Computed properties of PdRh4Pt3Ag4 (Cm)

PdRh4Pt3Ag4 was modelled from Pt2Ag (P-3m1) by making a 1 + 1 superlattice of Pt and Rh (11-20) planes ({110} on the underlying cubic axes), then replacing 25% of the Pt by Pd in an ordered pattern.

Structure relaxed by r2SCAN in our DFT code. Relaxed separately: the hybrid HSE06 (our DFT code) and PBEsol (our DFT code).

Computing times, on virtual CPUs of a shared AMD EPYC server
Method | k-points | One run
r2SCAN (our DFT code) | 6×6×6 | 5 min on 1 CPU
r2SCAN (VASP) | 6×6×6 | not given
PBEsol (our DFT code) | 6×6×6 | 3.1 min on 1 CPU
HSE06 (our DFT code) | 6×6×6 | 3.3 min on 12 CPUs
One run is the wall time to compute the 12-atom cell from scratch, at fixed geometry with those k-points, plus any analysis of its bands, orbitals and charges, which differs between methods.

HSE06 tends to make a metal's bands too wide and its moments too large, so a GGA is often nearer to measurement. The density of states is a broadened average over interpolated bands, and can be 20% or more from the value at the Fermi level itself.

Property | Method and value
Formation energy (eV/atom) | r2SCAN gives 0.087, HSE06 gives 0.102, PBEsol gives 0.095
Volume per atom (Å³) | r2SCAN gives 15.27, HSE06 gives 15.28, PBEsol gives 14.92
Bulk modulus (GPa) | PBEsol gives 210
Density of states within 0.4 eV of E_F (states/eV per atom) | r2SCAN gives 1.20, HSE06 gives 0.78, PBEsol gives 1.23
Shear modulus (GPa) | PBEsol gives 77

It has no band gap in r2SCAN, and the states at the Fermi level are mainly Rh d and Pt d. It has none in HSE06 either.

At 0 K, PBEsol finds no imaginary vibration at the zone centre. In r2SCAN it is unstable against its elements.

data_PdRh4Pt3Ag4
_symmetry_space_group_name_H-M 'Cm'
_symmetry_Int_Tables_number 8
_cell_length_a 9.552
_cell_length_b 5.529
_cell_length_c 8.424
_cell_angle_alpha 90
_cell_angle_beta 124.51
_cell_angle_gamma 90
loop_
_atom_site_label
_atom_site_fract_x
_atom_site_fract_y
_atom_site_fract_z
Ag1 0.25 0.2494 0.0001
Ag2 0.4999 0 0.0005
Ag3 0.9982 0 0.997
Rh1 0.2438 0.2488 0.6515
Pd1 0.5032 0 0.6701
Pt1 0.9983 0 0.6608
Rh2 0.2555 0.2484 0.346
Pt2 0.0009 0 0.3368
Pt3 0.5007 0 0.3395